Trigonal PRhF6 from first principles

This crystal was derived from BiRhF6 (R-3) by replacing Bi by P.

PBEsol: plane-wave DFT (VASP), gave the structure
HSE06: hybrid DFT (our DFT code), at the PBEsol geometry
SevenNet-0: machine-learned potential, relaxed for itself

Computing times, on virtual CPUs of a shared AMD EPYC server
Method | k-points | One run
PBEsol (VASP) | 6×6×6 | not given
HSE06 (our DFT code) | 3×3×3 | 45 s on 1 CPU
HISS (our DFT code) | 3×3×3 | 45 s on 1 CPU
SevenNet-0 | n/a | under 1 s on 1 CPU
PBEsol+DMFT (w2dynamics) | 8×8×8 | not given
One run is the wall time to compute the 8-atom cell from scratch, at fixed geometry with those k-points, plus any analysis of its bands, orbitals and charges, which differs between methods. DMFT's k-points and times are for primitive cells, which can have fewer atoms, and one run covers its bands and all the iterations of its loop.

An atom moved by 1.6 Å as the cell relaxed, so its bonds may not be those that it was built with. The formation energy's elemental references include orthorhombic P. Bulk PRhF6 was computed with parallel spins. At its relaxed geometry under PBEsol, one antiparallel start ends within 15 meV per magnetic atom, so the true order is left open.

Property | Method and value
Band gap (eV) | PBEsol gives 1.06, HSE06 gives 3.43
Formation energy (eV/atom) | PBEsol gives −1.883, SevenNet-0 gives −1.821
Spin moment per atom (μB) | PBEsol gives 0.25, HSE06 gives 0.25
Volume per atom (Å³) | PBEsol gives 12.61, SevenNet-0 gives 12.85
Bulk modulus (GPa) | PBEsol gives 22
Harmonic-mean electron mass (m_e) | PBEsol gives 5.050

In PBEsol the valence edge is mainly Rh d; the conduction edge is mainly Rh d. The hybrid HISS in our DFT code disagrees on the band gap, giving 4.45 eV. Dynamical mean-field theory (PBEsol+DMFT in w2dynamics; U = 4.5 eV and J = 0.67 eV on Rh d; a static U of 12 eV on F p and 2 eV on P p) describes the paramagnet at 600 K. Such results depend on U and J, and a gap is typically 0.6 eV off. The paramagnet is an insulator, whose states are 99% Rh d just below the gap and 5% just above. It has a gap of about 3.3 eV and unscreened d moments of up to 2.0 μB.

At 0 K, PBEsol finds no imaginary vibration at the zone centre, though SevenNet-0 finds it unstable against strain.

data_PRhF6
_symmetry_space_group_name_H-M 'R-3'
_symmetry_Int_Tables_number 148
_cell_length_a 5.053
_cell_length_b 5.053
_cell_length_c 13.681
_cell_angle_alpha 90
_cell_angle_beta 90
_cell_angle_gamma 120
loop_
_atom_site_label
_atom_site_fract_x
_atom_site_fract_y
_atom_site_fract_z
F1 0.2742 0.0213 0.0687
Rh1 0 0 0.5
P1 0 0 0